Crystal record: Sc2AlIn3Te8 (C2/m)

This crystal was modelled from ScIn2S4 (Imma) by replacing S by Te, then replacing 25% of the In by Al in an ordered pattern.

Structure relaxed by r2SCAN in the program VASP. Relaxed separately: PBEsol (GPAW) and the machine-learned potential PET-MAD-S 1.6.

Computing times, on virtual CPUs of a shared Intel Xeon server
Method | k-points | One run
r2SCAN (VASP) | 5×5×5 | not given
PBEsol (GPAW) | 5×5×5 | 6.7 min on 8 CPUs
PET-MAD-S 1.6 | n/a | under 1 s on 1 CPU
One run is the wall time to compute the 14-atom cell from scratch, at fixed geometry with those k-points, plus any analysis of its bands, orbitals and charges, which differs between methods.

The density of states is a broadened average over interpolated bands, and can be 20% or more from the value at the Fermi level itself.

The crystal is monoclinic (C2/m). Its primitive cell in extended XYZ format, in Å:
14
Lattice="-4.3135 6.154 -4.2278 4.3135 6.2435 4.3571 4.3135 -6.2435 -4.3571" pbc="T T T"
Te 0 2.849 -4.388
Te 4.313 3.305 0.161
Te 4.313 -3.224 -4.171
Te 0 9.378 -0.057
Te 1.971 0.105 -6.304
Te 2.343 6.049 2.076
Te 2.343 6.349 -1.947
Te 1.971 -0.195 -2.281
Sc 2.157 3.122 2.179
Sc 2.157 -3.122 -2.179
Al 0 -0.045 -4.292
In 0 0 0
In 4.313 1.468 -2.093
In 0 4.686 -2.135

Property | r2SCAN | PBEsol | PET-MAD-S 1.6
Formation energy (eV/atom) | −0.735 | −0.569 | −0.779
Volume per atom (Å³) | 32.79 | 31.56 | 32.74
Bulk modulus (GPa) | n/a | n/a | 42
Density of states within 0.4 eV of E_F (states/eV per atom) | 0.39 | 0.39 | n/a

It has no band gap in r2SCAN, and the states at the Fermi level are mainly Sc d, Te p and In s.

At 0 K, PET-MAD-S 1.6 finds no imaginary vibration at the zone centre.